Computed properties of Ta2HfMoP4 (P3m1)

This crystal was modelled from Ta2NbMoP4 (P3m1; itself made from MoP by substitution) by replacing Nb by Hf.

The DFT code relaxed the cell in r2SCAN, with the DFT code's soft PAW datasets, plane waves to 500 eV, Gaussian smearing of 0.1 eV. A copy was also relaxed with PBEsol and the machine-learned potential PET-MAD-S 1.6.

Computing times, on virtual CPUs of a shared AMD EPYC server
Method | k-points | One run
r2SCAN | 13×13×3 | 68 s on 1 CPU
PBEsol | 13×13×3 | 38 s on 1 CPU
r2SCAN+SOC | 13×13×3 | 2.3 min on 1 CPU
HSE06 | 11×11×3 | 58 s on 6 CPUs
PET-MAD-S 1.6 | n/a | under 1 s on 1 CPU
PBEsol+DMFT (w2dynamics) | 12×12×2 | not given
One run is the wall time to compute the 8-atom cell from scratch, at fixed geometry with those k-points, plus any analysis of its bands, orbitals and charges, which differs between methods. DMFT's k-points and times are for primitive cells, which can have fewer atoms, and one run covers its bands and all the iterations of its loop.

The formation energy's elemental references include orthorhombic P. The density of states is a broadened average over interpolated bands, and can be 20% or more from the value at the Fermi level itself.

data_Ta2HfMoP4
_symmetry_space_group_name_H-M 'P3m1'
_symmetry_Int_Tables_number 156
_cell_length_a 3.323
_cell_length_b 3.323
_cell_length_c 13.344
_cell_angle_alpha 90
_cell_angle_beta 90
_cell_angle_gamma 120
loop_
_atom_site_label
_atom_site_fract_x
_atom_site_fract_y
_atom_site_fract_z
P1 0.3333 0.6667 0.1329
P2 0.3333 0.6667 0.3795
P3 0.3333 0.6667 0.6272
P4 0.3333 0.6667 0.8604
Hf1 0 0 0.9988
Mo1 0 0 0.7444
Ta1 0 0 0.2543
Ta2 0 0 0.5025

Property | r2SCAN | PBEsol | PET-MAD-S 1.6
Formation energy (eV/atom) | −0.986 | −1.001 | −0.990
Volume per atom (Å³) | 15.95 | 15.59 | 15.85
Bulk modulus (GPa) | n/a | 199 | 158
Density of states at E_F (states/eV per atom) | 0.25 | 0.27 | n/a
Shear modulus (GPa) | n/a | 126 | 109
Debye temperature from elasticity (K) | n/a | 467 | 433

It has no band gap in r2SCAN. It has none in HSE06 either. Dynamical mean-field theory (PBEsol+DMFT in w2dynamics; U = 3.2 eV and J = 0.53 eV on Mo d; a static U of 2 eV on P p) describes the paramagnet at 600 K. Such results depend on U and J, and some true Mott insulators stay metals. The paramagnet is a Fermi liquid. It has a mass enhancement of 1.0 and no large unscreened d moment.

At 0 K, r2SCAN finds no imaginary vibration in a supercell of 400 atoms.